Cubic MgLu2Ag from first principles

This crystal was modelled from MgY2Ag (Fm-3m) by replacing Y by Lu.

r2SCAN: meta-GGA DFT (our DFT code), gave the structure
HSE06: hybrid DFT (our DFT code), relaxed for itself

Computing times, on virtual CPUs of a shared AMD EPYC server
Method | k-points | One run
r2SCAN (our DFT code) | 9×9×9 | 21 s on 1 CPU
r2SCAN+SOC (our DFT code) | 9×9×9 | 44 s on 1 CPU
OFR2 (VASP) | 9×9×9 | not given
HSE06 (our DFT code) | 7×7×7 | 36 s on 4 CPUs
One run is the wall time to compute the 4-atom cell from scratch, at fixed geometry with those k-points, plus any analysis of its bands, orbitals and charges, which differs between methods.

The plasma energy is the unscreened one, from the bands' slopes on the Fermi surface, which was sampled on a fine grid of its own, and not on the k-mesh. It is not the plasmon's energy, which is shifted by transitions between bands. Among metals that have been measured, Drude fits to optical data mostly come within 10% of such values for simple and noble metals. They are up to about 40% lower for transition metals and their compounds, and lower still for strongly correlated ones. The resistivity is only the part that phonons cause in a perfect, ordered crystal, by the Boltzmann equation with harmonic phonons and no thermal expansion. ABINIT's is scaled to our DFT code's PBEsol plasma energy. In tests, half of 74 compounds measured 1.1 to 2 times r2SCAN's value, or 1.2 to 2.1 times PBEsol's, in part from their defects. A quarter measured more, carbides often several times as much, and a few about a third less than was computed. HSE06 tends to make a metal's bands too wide and its moments too large, so a GGA is often nearer to measurement.

The crystal is cubic (Fm-3m). Its primitive cell in POSCAR format:
MgLu2Ag
1.0
0 3.618 3.618
3.618 0 3.618
3.618 3.618 0
Mg Lu Ag
1 2 1
Direct
0 0 0
0.25 0.25 0.25
0.75 0.75 0.75
0.5 0.5 0.5

Formation energy (eV/atom): r2SCAN gives −0.137, HSE06 gives −0.164
Volume per atom (Å³): r2SCAN gives 23.68, HSE06 gives 24.38
Resistivity from phonons at 300 K (mean over directions), in μΩ cm: r2SCAN gives 24.5
Drude plasma energy (mean over directions), in eV: r2SCAN gives 4.78

It has no band gap in r2SCAN, and the states at the Fermi level are mainly Lu d. It has none in HSE06 either. PBEsol in our DFT code disagrees on the resistivity from phonons at 300 K (mean over directions), giving 34.0 μΩ cm.

At 0 K, r2SCAN finds no imaginary vibration in a supercell of 32 atoms.